Relaxed structures: GeSiS4

In GeSiS4, every Si atom was replaced by Sn or Pb. Each began in the structure of GeSiS4, and the atoms and the lattice relaxed within its symmetry.

GeSiS4 (I-4), relaxed in PBEsol+D3(BJ) (SIESTA) (doubtful: it relaxed to a cell whose proportions differ from the given one's by over 8%):
{"group": "I-4", "cell": {"a": 5.201, "c": 9.229}, "sites": [["Ge", "2a", 0, 0, 0], ["S", "8g", 0.2387, 0.7591, 0.6291], ["Si", "2d", 0, 0.5, 0.75]]}

GeSnS4 (I-4), relaxed in r2SCAN (VASP):
{"group": "I-4", "cell": {"a": 5.799, "c": 9.417}, "sites": [["Ge", "2a", 0, 0, 0], ["S", "8g", 0.2277, 0.7634, 0.1213], ["Sn", "2d", 0, 0.5, 0.75]]}

GePbS4 (I-4), relaxed in PBEsol (Quantum ESPRESSO):
{"group": "I-4", "cell": {"a": 5.673, "c": 9.75}, "sites": [["Ge", "2a", 0, 0, 0], ["Pb", "2d", 0, 0.5, 0.75], ["S", "8g", 0.2144, 0.7439, 0.1185]]}

GePbS4 (I-4), relaxed in HSE06 (VASP):
{"group": "I-4", "cell": {"a": 5.938, "c": 9.578}, "sites": [["Ge", "2a", 0, 0, 0], ["Pb", "2d", 0, 0.5, 0.75], ["S", "8g", 0.2191, 0.7672, 0.1185]]}
